Crystal record: SnGeSiO6 (P2)

The starting structure is that of SiO2 (P6_222), with 1/3 of the Si replaced by Ge and 1/3 of the Si replaced by Sn in one ordered arrangement.

VASP relaxed the cell in PBEsol, with PBE PAW potentials (O, Si, Ge_d, Sn_d), a 520 eV cutoff, Gaussian smearing of 0.02 eV. That geometry also served for the hybrid HSE06@PBE (GPAW) and SCAN (VASP). A copy was also relaxed with the machine-learned potential SevenNet-0.

Computing times, on virtual CPUs of a shared server
Method | k-points | One run
PBEsol (VASP) | 6×4×6 | not given
SCAN (VASP) | 6×4×6 | not given
HSE06@PBE (GPAW) | 3×3×3 | 2.5 min on 2 CPUs
SevenNet-0 | n/a | under 1 s on 1 CPU
One run is the wall time to compute the 9-atom cell from scratch, at fixed geometry with those k-points, plus any analysis of its bands, orbitals and charges, which differs between methods.

A machine-learned potential finds that this structure, once disturbed, distorts and gains at least 32 meV per atom.

The crystal is monoclinic (P2). Its primitive cell in POSCAR format:
SnGeSiO6
1.0
5.4947 0 -0.1157
0 5.9918 0
-2.8477 0 4.7817
O Si Ge Sn
6 1 1 1
Direct
0.8303 0.4825 0.6048
0.2153 0.1734 0.7674
0.6349 0.8442 0.837
0.1697 0.4825 0.3952
0.7847 0.1734 0.2326
0.3651 0.8442 0.163
0 0.3289 0.5
0.5 0.0061 0
0.5 0.6647 0.5

Si has 4 O at 1.62 Å; Sn has 4 O at 1.92 to 1.94 Å; Ge has 4 O at 1.73 to 1.74 Å.

Property | Method and value
Band gap (eV) | PBEsol gives 2.90, HSE06@PBE gives 4.75, SCAN gives 3.45
Formation energy (eV/atom) | PBEsol gives −1.932, SevenNet-0 gives −1.916
Volume per atom (Å³) | PBEsol gives 17.27, SevenNet-0 gives 17.60
Harmonic-mean electron mass (m_e) | PBEsol gives 0.495

In PBEsol the gap is direct; the valence edge is mainly O p; the conduction edge is mainly Sn s, O s and O p.

At 0 K, SevenNet-0 finds it unstable, with imaginary vibration at the zone centre (down to 103i cm⁻¹).